Rb2TcCl2I4 (C2/m)

The starting structure is a calculated one from the Alexandria database (agm004566199).

Method
We optimised the atoms and lattice with plane-wave r2SCAN in our DFT code, keeping the symmetry. We then ran r2SCAN+SOC (our DFT code) on the result. For comparison we relaxed it with PBEsol (our DFT code) and the machine-learned potential MACE-MPA-0.

Computing times, on virtual CPUs of a shared AMD EPYC server
Method | k-points | One run
r2SCAN (our DFT code) | 5×5×5 | 1.7 min on 1 CPU
r2SCAN (VASP) | 5×5×5 | not given
PBEsol (our DFT code) | 5×5×5 | 70 s on 1 CPU
r2SCAN+SOC (our DFT code) | 5×5×5 | 1.8 min on 2 CPUs
r2SCAN-L (VASP) | 5×5×5 | not given
MACE-MPA-0 | n/a | under 1 s on 1 CPU
One run is the wall time to compute the 9-atom cell from scratch, at fixed geometry with those k-points, plus any analysis of its bands, orbitals and charges, which differs between methods.

The formation energy's elemental references include the I2 molecule. The density of states is a broadened average over interpolated bands, and can be 20% or more from the value at the Fermi level itself. A review of the runs doubts the density of states and band gap from HSE06 (our DFT code), as the run may have ended in a false, metastable or unconverged electronic or spin state.

Properties
Formation energy (eV/atom): r2SCAN gives −1.123, PBEsol gives −1.009, MACE-MPA-0 gives −1.100
Volume per atom (Å³): r2SCAN gives 36.04, PBEsol gives 33.69, MACE-MPA-0 gives 40.42
Density of states at E_F (states/eV per atom): r2SCAN gives 1.37, PBEsol gives 1.27, r2SCAN+SOC gives 1.18
Highest phonon at Γ (cm⁻¹): PBEsol gives 309, MACE-MPA-0 gives 269

It has no band gap in r2SCAN, and the states at the Fermi level are mainly Tc d. The hybrid HSE06 in our DFT code has no result, as its electronic state failed the program's own checks. The hybrid HSE06 in the program VASP has no result, as it failed a test of convergence.

Stability
At 0 K, PBEsol finds a vibration that is very soft or unstable.

Structure
The crystal is monoclinic (C2/m). Its primitive cell in extended XYZ format, in Å:
9
Lattice="6.4826 -3.9966 -0.2251 6.4826 3.9966 -0.2251 -4.9262 0 6.4312" pbc="T T T"
Cl 2.046 0 1.138
Cl 5.993 0 4.843
Rb -0.682 0 4.978
Rb 8.721 0 1.003
Tc 0 0 0
I 5.551 -2.07 1.478
I 2.488 2.07 4.503
I 2.488 -2.07 4.503
I 5.551 2.07 1.478